Relaxed structures: Nd2VCrO6

In Nd2VCrO6, every Nd atom was replaced by Y or La. Each began in the structure of Nd2VCrO6, and the atoms and the lattice relaxed within its symmetry.

Y2VCrO6 (P4/mmm), held on the lattice of Nd2VCrO6, spin-polarized, relaxed in PBE (VASP):
{"group": "P4/mmm", "cell": {"a": 3.871, "c": 7.691}, "sites": [["Cr", "1d", 0.5, 0.5, 0.5], ["O", "2e", 0, 0.5, 0.5], ["O", "2f", 0, 0.5, 0], ["O", "2h", 0.5, 0.5, 0.2522], ["V", "1c", 0.5, 0.5, 0], ["Y", "2g", 0, 0, 0.256]]}
